Relaxed structures: PbSnS2

In PbSnS2, a fraction x of the S atoms was replaced by Se. Every composition used one cell of 8 atoms with 4 of these sites, and the atoms and the lattice relaxed.

PbSnS2 (Pmm2), relaxed in LDA:
{"group": "Pmm2", "cell": {"a": 4.077, "b": 5.779, "c": 4.104}, "sites": [["Pb", "1d", 0.5, 0.5, 0.7408], ["S", "1b", 0, 0.5, 0.245], ["S", "1c", 0.5, 0, 0.7795], ["Sn", "1a", 0, 0, 0.2347]]}

Pb2Sn2SeS3 (Fmm2), unstable to distortion according to a learned potential, relaxed in r2SCAN:
{"group": "Fmm2", "cell": {"a": 8.342, "b": 11.908, "c": 8.605}, "sites": [["Pb", "8c", 0, 0.2463, 0.3858], ["S", "4a", 0, 0, 0.335], ["S", "8b", 0.25, 0.25, 0.1275], ["Se", "4a", 0, 0, 0.8692], ["Sn", "8d", 0.2421, 0, 0.1345]]}

PbSnSeS (C2), relaxed in LDA:
{"group": "C2", "cell": {"a": 8.294, "b": 8.391, "c": 7.175, "beta": 125.01}, "sites": [["Pb", "4c", 0.2469, 0.8801, 0.4903], ["S", "2a", 0, 0.8512, 0], ["S", "2b", 0, 0.6269, 0.5], ["Se", "2a", 0, 0.3689, 0], ["Se", "2b", 0, 0.1254, 0.5], ["Sn", "4c", 0.2368, 0.6336, 0.9881]]}

PbSnSeS (C2), relaxed in r2SCAN:
{"group": "C2", "cell": {"a": 8.419, "b": 8.72, "c": 7.298, "beta": 124.67}, "sites": [["Pb", "4c", 0.2495, 0.3855, 0.506], ["S", "2a", 0, 0.8334, 0], ["S", "2b", 0, 0.6249, 0.5], ["Se", "2a", 0, 0.3716, 0], ["Se", "2b", 0, 0.1261, 0.5], ["Sn", "4c", 0.2336, 0.6366, 0.9877]]}

Pb2Sn2Se3S (I4/mmm), unstable to distortion according to a learned potential, relaxed in LDA:
{"group": "I4/mmm", "cell": {"a": 5.923, "c": 11.871}, "sites": [["Pb", "4c", 0, 0.5, 0], ["S", "2b", 0, 0, 0.5], ["Se", "2a", 0, 0, 0], ["Se", "4d", 0, 0.5, 0.25], ["Sn", "4e", 0, 0, 0.2565]]}

PbSnSe2 (Pmm2), relaxed in LDA:
{"group": "Pmm2", "cell": {"a": 4.222, "b": 5.98, "c": 4.227}, "sites": [["Pb", "1d", 0.5, 0.5, 0.7466], ["Se", "1b", 0, 0.5, 0.2508], ["Se", "1c", 0.5, 0, 0.7621], ["Sn", "1a", 0, 0, 0.2406]]}
